Relaxed structures: InGa3AlSb5

In InGa3AlSb5, every Sb atom was replaced by N, P or As. Each began in the structure of InGa3AlSb5, and the atoms and the lattice relaxed within its symmetry.

InGa3AlSb5 (Imm2), relaxed in PBE (Quantum ESPRESSO):
{"group": "Imm2", "cell": {"a": 4.46, "b": 4.461, "c": 31.481}, "sites": [["Al", "2b", 0, 0.5, 0.7962], ["Ga", "2b", 0, 0.5, 0.0039], ["Ga", "2b", 0, 0.5, 0.1986], ["Ga", "2b", 0, 0.5, 0.6013], ["In", "2b", 0, 0.5, 0.4], ["Sb", "2a", 0, 0, 0.0526], ["Sb", "2a", 0, 0, 0.2475], ["Sb", "2a", 0, 0, 0.4555], ["Sb", "2a", 0, 0, 0.6499], ["Sb", "2a", 0, 0, 0.8444]]}

InGa3AlAs5 (Imm2), relaxed in PBE (Quantum ESPRESSO):
{"group": "Imm2", "cell": {"a": 4.12, "b": 4.123, "c": 29.208}, "sites": [["Al", "2a", 0, 0, 0.7957], ["As", "2b", 0, 0.5, 0.0529], ["As", "2b", 0, 0.5, 0.2476], ["As", "2b", 0, 0.5, 0.4561], ["As", "2b", 0, 0.5, 0.6501], ["As", "2b", 0, 0.5, 0.8431], ["Ga", "2a", 0, 0, 0.0043], ["Ga", "2a", 0, 0, 0.1988], ["Ga", "2a", 0, 0, 0.6016], ["In", "2a", 0, 0, 0.3997]]}

InGa3AlAs5 (Imm2), held on the lattice of InGa3AlSb5, relaxed in PBE (Quantum ESPRESSO):
{"group": "Imm2", "cell": {"a": 4.46, "b": 4.461, "c": 31.481}, "sites": [["Al", "2a", 0, 0, 0.7963], ["As", "2b", 0, 0.5, 0.0526], ["As", "2b", 0, 0.5, 0.2487], ["As", "2b", 0, 0.5, 0.4548], ["As", "2b", 0, 0.5, 0.6505], ["As", "2b", 0, 0.5, 0.8434], ["Ga", "2a", 0, 0, 0.0035], ["Ga", "2a", 0, 0, 0.1995], ["Ga", "2a", 0, 0, 0.6015], ["In", "2a", 0, 0, 0.3992]]}
